Relaxed structures: BaAlP2O8

In BaAlP2O8, a fraction x of the P atoms was replaced by As. Every composition used one cell of 12 atoms with 2 of these sites, and the atoms and the lattice relaxed.

BaAlP2O8 (P-3m1), relaxed in PBEsol:
{"group": "P-3m1", "cell": {"a": 5.072, "c": 7.235}, "sites": [["Al", "1b", 0, 0, 0.5], ["Ba", "1a", 0, 0, 0], ["O", "2d", "1/3", "2/3", 0.0628], ["O", "6i", 0.1677, 0.3353, 0.3423], ["P", "2d", "1/3", "2/3", 0.2748]]}

BaAlP2O8 (P-3m1), relaxed in HSE06:
{"group": "P-3m1", "cell": {"a": 5.06, "c": 7.369}, "sites": [["Al", "1b", 0, 0, 0.5], ["Ba", "1a", 0, 0, 0], ["O", "2d", "1/3", "2/3", 0.0734], ["O", "6i", 0.1684, 0.3369, 0.3461], ["P", "2d", "1/3", "2/3", 0.2798]]}

BaAlP2O8 (P-3m1), relaxed in HISS+SOC:
{"group": "P-3m1", "cell": {"a": 5.041, "c": 7.316}, "sites": [["Al", "1b", 0, 0, 0.5], ["Ba", "1a", 0, 0, 0], ["O", "2d", "1/3", "2/3", 0.0726], ["O", "6i", 0.1688, 0.3376, 0.346], ["P", "2d", "1/3", "2/3", 0.2794]]}

BaAlAsPO8 (P3m1), unstable to distortion according to a learned potential, relaxed in HSE06:
{"group": "P3m1", "cell": {"a": 5.182, "c": 7.365}, "sites": [["Al", "1a", 0, 0, 0.5097], ["As", "1b", "1/3", "2/3", 0.2766], ["Ba", "1a", 0, 0, 0.9994], ["O", "1b", "1/3", "2/3", 0.0507], ["O", "1c", "2/3", "1/3", 0.9292], ["O", "3d", 0.1575, 0.315, 0.3464], ["O", "3d", 0.3416, 0.1708, 0.6575], ["P", "1c", "2/3", "1/3", 0.7223]]}

BaAlAsPO8 (P3m1), unstable to distortion according to a learned potential, relaxed in HISS+SOC:
{"group": "P3m1", "cell": {"a": 5.165, "c": 7.295}, "sites": [["Al", "1a", 0, 0, 0.509], ["As", "1b", "1/3", "2/3", 0.2761], ["Ba", "1a", 0, 0, 0.9999], ["O", "1b", "1/3", "2/3", 0.0495], ["O", "1c", "2/3", "1/3", 0.9303], ["O", "3d", 0.1583, 0.3166, 0.3464], ["O", "3d", 0.3422, 0.1711, 0.658], ["P", "1c", "2/3", "1/3", 0.722]]}

BaAlAs2O8 (P-3m1), unstable to distortion according to a learned potential, relaxed in HSE06:
{"group": "P-3m1", "cell": {"a": 5.303, "c": 7.335}, "sites": [["Al", "1b", 0, 0, 0.5], ["As", "2d", "1/3", "2/3", 0.2743], ["Ba", "1a", 0, 0, 0], ["O", "2d", "1/3", "2/3", 0.0468], ["O", "6i", 0.1595, 0.3191, 0.3417]]}

BaAlAs2O8 (P-3m1), unstable to distortion according to a learned potential, relaxed in HISS+SOC:
{"group": "P-3m1", "cell": {"a": 5.278, "c": 7.273}, "sites": [["Al", "1b", 0, 0, 0.5], ["As", "2d", "1/3", "2/3", 0.2739], ["Ba", "1a", 0, 0, 0], ["O", "2d", "1/3", "2/3", 0.046], ["O", "6i", 0.1603, 0.3205, 0.3418]]}
